Relaxed structures: Ba4PdAu

Films of Ba4PdAu with (001) faces were cut to different thicknesses. Each has the bulk's composition, and bare surfaces. Indices refer to the conventional cell of the ordered crystal (C2/c). The in-plane lattice was held at the bulk's, and all atoms relaxed.

Ba4PdAu (C2/c), relaxed in PBEsol:
{"group": "C2/c", "cell": {"a": 9.308, "b": 17.852, "c": 7.861, "beta": 126.04}, "sites": [["Au", "4e", 0, 0.4288, 0.25], ["Ba", "8f", 0.2401, 0.1855, 0.7468], ["Ba", "8f", 0.242, 0.0535, 0.2427], ["Pd", "4e", 0, 0.0706, 0.75]]}

Ba4PdAu (C2/c), relaxed in r2SCAN+rVV10:
{"group": "C2/c", "cell": {"a": 9.374, "b": 18.292, "c": 7.95, "beta": 125.88}, "sites": [["Au", "4e", 0, 0.4309, 0.25], ["Ba", "8f", 0.2411, 0.1842, 0.7471], ["Ba", "8f", 0.2418, 0.0541, 0.2419], ["Pd", "4e", 0, 0.0688, 0.75]]}

The (001) surface of Ba4PdAu (C2/c), 6.4 Å film, relaxed in r2SCAN:
12
Lattice="9.4554 0 0 -4.7277 9.3051 0 0 0 16.2711" pbc="T T F"
Ba 1.233 3.339 6.543
Ba 5.8 3.378 6.527
Ba -3.505 8.382 6.493
Au 8.241 1.266 6.613
Ba 1.111 8.347 6.557
Pd 3.527 1.263 6.67
Pd 1.142 8.042 9.601
Ba 3.558 0.958 9.714
Ba -1.131 5.927 9.744
Ba 3.436 5.967 9.728
Au -3.572 8.039 9.659
Ba 8.174 0.923 9.778

The (001) surface of Ba4PdAu (C2/c), 6.4 Å film, relaxed in PBEsol:
12
Lattice="9.3081 0 0 -4.6541 8.9262 0 0 0 16.2711" pbc="T T F"
Ba -3.457 8.042 6.529
Au 8.112 1.252 6.644
Ba 1.22 3.257 6.575
Ba 5.707 3.294 6.562
Ba 1.09 8.01 6.568
Pd 3.472 1.243 6.717
Au -3.515 7.675 9.627
Pd 1.125 7.683 9.554
Ba 3.506 0.916 9.704
Ba 8.053 0.884 9.742
Ba -1.11 5.632 9.709
Ba 3.377 5.669 9.696

The (001) surface of Ba4PdAu (C2/c), 9.5 Å film, relaxed in r2SCAN:
18
Lattice="9.4554 0 0 -4.7277 9.3051 0 0 0 19.449" pbc="T T F"
Ba 5.798 3.367 6.44
Au 8.239 1.247 6.495
Ba 1.233 3.325 6.462
Ba -3.499 8.369 6.493
Pd 3.524 1.27 6.581
Ba 1.095 8.351 6.586
Ba 3.555 1.041 9.693
Ba -1.156 5.941 9.733
Ba 3.447 5.941 9.716
Au -3.582 8.078 9.724
Pd 1.145 8.088 9.724
Ba 8.192 1.041 9.756
Pd 8.222 1.27 12.868
Ba 1.196 8.351 12.863
Au 3.507 1.247 12.954
Ba 1.058 3.325 12.987
Ba 5.948 3.367 13.009
Ba -3.665 8.369 12.956

The (001) surface of Ba4PdAu (C2/c), 9.5 Å film, relaxed in PBEsol:
18
Lattice="9.3081 0 0 -4.6541 8.9262 0 0 0 19.449" pbc="T T F"
Ba 1.216 3.232 6.539
Ba 5.71 3.267 6.508
Au 8.111 1.211 6.553
Ba -3.443 8.014 6.564
Ba 1.073 7.992 6.646
Pd 3.471 1.237 6.662
Ba 3.5 1.004 9.71
Ba 8.063 1.004 9.739
Ba -1.133 5.645 9.727
Ba 3.388 5.645 9.722
Au -3.526 7.718 9.724
Pd 1.128 7.725 9.724
Pd 8.093 1.237 12.787
Ba 1.183 7.992 12.803
Au 3.453 1.211 12.896
Ba 1.04 3.232 12.91
Ba 5.853 3.267 12.941
Ba -3.61 8.014 12.885

The (001) surface of Ba4PdAu (C2/c), 12.7 Å film, relaxed in r2SCAN:
24
Lattice="9.4554 0 0 -4.7277 9.3051 0 0 0 22.6269" pbc="T T F"
Ba 5.794 3.384 6.423
Ba -3.505 8.385 6.441
Au 8.238 1.271 6.506
Ba 1.231 3.356 6.454
Ba 1.094 8.358 6.534
Pd 3.518 1.291 6.559
Au -3.584 8.049 9.646
Ba 3.551 1.013 9.665
Ba -1.153 5.925 9.67
Ba 3.438 5.93 9.672
Pd 1.146 8.058 9.657
Ba 8.193 1.001 9.76
Ba 1.174 8.304 12.867
Pd 8.222 1.248 12.97
Au 3.496 1.256 12.981
Ba 1.066 3.38 12.957
Ba 5.93 3.375 12.955
Ba -3.638 8.292 12.962
Ba 8.274 0.947 16.093
Pd -3.605 8.014 16.067
Au 1.129 8.034 16.121
Ba 3.417 0.92 16.186
Ba -1.318 5.95 16.173
Ba 3.574 5.921 16.204

The (001) surface of Ba4PdAu (C2/c), 12.7 Å film, relaxed in PBEsol:
24
Lattice="9.3081 0 0 -4.6541 8.9262 0 0 0 22.6269" pbc="T T F"
Ba 5.704 3.294 6.538
Ba -3.448 8.038 6.54
Au 8.11 1.245 6.605
Ba 1.213 3.269 6.563
Ba 1.074 8.011 6.627
Pd 3.464 1.267 6.671
Ba 3.498 0.99 9.714
Ba -1.13 5.643 9.703
Ba 3.38 5.644 9.711
Au -3.529 7.699 9.673
Pd 1.128 7.708 9.692
Ba 8.064 0.978 9.787
Ba 1.158 7.948 12.84
Pd 8.094 1.218 12.935
Ba 1.043 3.284 12.924
Ba 5.842 3.282 12.915
Ba -3.584 7.936 12.913
Au 3.442 1.227 12.954
Ba 8.148 0.915 16
Pd -3.551 7.659 15.956
Au 1.112 7.681 16.022
Ba 3.362 0.888 16.087
Ba 3.518 5.632 16.089
Ba -1.299 5.657 16.064

The (001) surface of Ba4PdAu (C2/c), 12.7 Å film, relaxed in r2SCAN+rVV10:
24
Lattice="9.3747 0 0 -4.6874 9.1482 0 0 0 22.6269" pbc="T T F"
Ba 5.749 3.36 6.431
Au 8.168 1.256 6.548
Ba 1.218 3.331 6.459
Ba -3.477 8.229 6.464
Pd 3.489 1.276 6.596
Ba 1.087 8.202 6.553
Ba 3.521 1.018 9.679
Ba -1.146 5.793 9.68
Ba 3.411 5.797 9.686
Au -3.553 7.914 9.658
Pd 1.136 7.918 9.667
Ba 8.123 1.006 9.777
Ba 1.059 3.355 12.947
Ba 5.877 3.352 12.941
Ba -3.608 8.13 12.948
Ba 1.165 8.142 12.85
Au 3.466 1.234 12.969
Pd 8.152 1.23 12.96
Pd -3.576 7.872 16.031
Ba 8.201 0.946 16.074
Au 1.119 7.892 16.079
Ba 3.39 0.919 16.163
Ba -1.305 5.817 16.168
Ba 3.539 5.788 16.196
